Relaxed structures: Rh3Ge2

One point defect at a time was put into Rh3Ge2: Ge vacancy; Rh vacancy (12-fold site); H interstitial. The perfect cell has 30 atoms. Its lattice was held, and the atoms relaxed.

Rh3Ge2 (P-3m1), relaxed in r2SCAN:
{"group": "P-3m1", "cell": {"a": 4.071, "c": 5.221}, "sites": [["Ge", "2d", "1/3", "2/3", 0.7939], ["Rh", "1a", 0, 0, 0], ["Rh", "2d", "1/3", "2/3", 0.3237]]}

A neutral Ge vacancy in Rh3Ge2 (P-3m1), 30-atom cell, relaxed in r2SCAN:
{"group": "P31m", "cell": {"a": 7.05, "c": 10.442}, "sites": [["Ge", "1a", 0, 0, 0.9], ["Ge", "2b", "1/3", "2/3", 0.394], ["Ge", "2b", "1/3", "2/3", 0.8955], ["Ge", "3c", 0, 0.3272, 0.5952], ["Ge", "3c", 0, 0.3297, 0.1074], ["Rh", "1a", 0, 0, 0.1665], ["Rh", "1a", 0, 0, 0.6645], ["Rh", "2b", "1/3", "2/3", 0.1621], ["Rh", "2b", "1/3", "2/3", 0.6623], ["Rh", "3c", 0, 0.319, 0.3423], ["Rh", "3c", 0, 0.3316, 0.8353], ["Rh", "3c", 0, 0.6602, 0.5012], ["Rh", "3c", 0, 0.6632, 0.9998]]}

A neutral Ge vacancy in Rh3Ge2 (P-3m1), 30-atom cell, relaxed in PBEsol:
{"group": "P31m", "cell": {"a": 7.034, "c": 10.355}, "sites": [["Ge", "1a", 0, 0, 0.9011], ["Ge", "2b", "1/3", "2/3", 0.3955], ["Ge", "2b", "1/3", "2/3", 0.8972], ["Ge", "3c", 0, 0.3276, 0.5943], ["Ge", "3c", 0, 0.3297, 0.1059], ["Rh", "1a", 0, 0, 0.1676], ["Rh", "1a", 0, 0, 0.6641], ["Rh", "2b", "1/3", "2/3", 0.1622], ["Rh", "2b", "1/3", "2/3", 0.6624], ["Rh", "3c", 0, 0.3171, 0.3421], ["Rh", "3c", 0, 0.3319, 0.8354], ["Rh", "3c", 0, 0.6609, 0.5006], ["Rh", "3c", 0, 0.6636, 0.9999]]}

A neutral Rh vacancy (12-fold site) in Rh3Ge2 (P-3m1), 30-atom cell, relaxed in r2SCAN:
{"group": "P-31m", "cell": {"a": 7.05, "c": 10.442}, "sites": [["Ge", "6k", 0, 0.335, 0.3951], ["Ge", "6k", 0, 0.3384, 0.8993], ["Rh", "1b", 0, 0, 0.5], ["Rh", "2c", "1/3", "2/3", 0], ["Rh", "2d", "1/3", "2/3", 0.5], ["Rh", "6k", 0, 0.3255, 0.1567], ["Rh", "6k", 0, 0.3303, 0.6643]]}

A neutral Rh vacancy (12-fold site) in Rh3Ge2 (P-3m1), 30-atom cell, relaxed in PBEsol:
{"group": "P-31m", "cell": {"a": 7.034, "c": 10.355}, "sites": [["Ge", "6k", 0, 0.3347, 0.9012], ["Ge", "6k", 0, 0.3351, 0.397], ["Rh", "1b", 0, 0, 0.5], ["Rh", "2c", "1/3", "2/3", 0], ["Rh", "2d", "1/3", "2/3", 0.5], ["Rh", "6k", 0, 0.3285, 0.1577], ["Rh", "6k", 0, 0.3302, 0.6642]]}

A neutral H interstitial in Rh3Ge2 (P-3m1), 30-atom cell, relaxed in r2SCAN:
31
Lattice="0 7.0504 0 -6.1059 -3.5252 0 0 0 10.4423" pbc="T T T"
Rh -4.04 -0.058 0.008
Ge -4.041 4.543 1.049
Ge -0.056 4.691 1.049
Ge -1.988 1.127 1.055
H -4.509 -0.329 1.58
Rh -6.031 -1.207 1.701
Rh -4.066 2.242 1.672
Rh -2.061 5.819 1.672
Rh -2.005 1.117 3.498
Rh -4.058 4.613 3.516
Rh -0.003 4.641 3.516
Ge -4.056 2.268 4.131
Ge -2.033 5.816 4.131
Ge -6.085 -1.239 4.155
Rh -4.052 -0.065 5.191
Rh -6.095 3.457 5.204
Rh -2.023 3.455 5.204
Ge -6.099 1.113 6.282
Ge -2.016 1.111 6.28
Ge -4.055 4.624 6.282
Rh -6.083 -1.238 6.886
Rh -4.058 2.276 6.888
Rh -2.028 5.809 6.888
Rh -6.085 1.108 8.746
Rh -2.028 1.104 8.733
Rh -4.052 4.638 8.746
Ge -6.094 -1.244 9.329
Ge -4.054 2.289 9.332
Ge -2.014 5.807 9.332
Rh -2.007 3.442 10.431
Rh -6.099 3.478 10.431

A neutral H interstitial in Rh3Ge2 (P-3m1), 30-atom cell, relaxed in PBEsol:
31
Lattice="0 7.0339 0 -6.0915 -3.517 0 0 0 10.3554" pbc="T T T"
Rh -4.038 -0.062 0.011
Ge -1.984 1.124 1.032
Ge -4.034 4.538 1.022
Ge -0.052 4.675 1.022
H -4.47 -0.312 1.615
Rh -6.018 -1.205 1.683
Rh -4.057 2.237 1.656
Rh -2.057 5.806 1.656
Rh -2.002 1.113 3.469
Rh -4.049 4.606 3.483
Rh -0.001 4.628 3.483
Ge -6.073 -1.237 4.131
Ge -4.047 2.265 4.109
Ge -2.027 5.8 4.109
Rh -4.044 -0.066 5.148
Rh -6.081 3.448 5.158
Rh -2.019 3.447 5.158
Ge -6.084 1.109 6.214
Ge -2.013 1.107 6.213
Ge -4.047 4.614 6.214
Rh -6.071 -1.236 6.829
Rh -4.049 2.271 6.83
Rh -2.023 5.795 6.83
Rh -6.072 1.105 8.67
Rh -2.026 1.099 8.661
Rh -4.044 4.626 8.67
Ge -6.081 -1.242 9.266
Ge -4.047 2.283 9.269
Ge -2.011 5.792 9.269
Rh -2.004 3.434 10.342
Rh -6.085 3.468 10.342
